Computed properties of AuScSe2 (P3m1)

AuScSe2 was derived from AuAlSe2 (P3m1; itself made from ZnSe by substitution) by replacing Al by Sc.

Structure relaxed by PBEsol in the program VASP. Relaxed separately: the machine-learned potential PET-MAD-S 1.6.

Computing times, on virtual CPUs of a shared server
Method | k-points | One run
PBEsol (VASP) | 11×11×6 | 62 s on 1 CPU
PET-MAD-S 1.6 | n/a | under 1 s on 1 CPU
One run is the wall time to compute the 4-atom cell from scratch, at fixed geometry with those k-points, plus any analysis of its bands, orbitals and charges, which differs between methods.

An atom moved by 1.0 Å as the cell relaxed, so its bonds may not be those that it was built with.

The crystal is trigonal (P3m1). Its primitive cell in extended XYZ format, in Å:
4
Lattice="4.2712 0 0 -2.1356 3.699 0 0 0 6.2184" pbc="T T T"
Sc 2.136 1.233 3.459
Se 0 2.466 2.501
Se 2.136 1.233 6.009
Au 0 2.466 5.131

Formation energy (eV/atom): PBEsol gives −0.896, PET-MAD-S 1.6 gives −1.052
Volume per atom (Å³): PBEsol gives 24.56, PET-MAD-S 1.6 gives 26.10
Bulk modulus (GPa): PET-MAD-S 1.6 gives 29

It has no band gap in PBEsol.

At 0 K, PET-MAD-S 1.6 finds no imaginary vibration in a supercell of 32 atoms.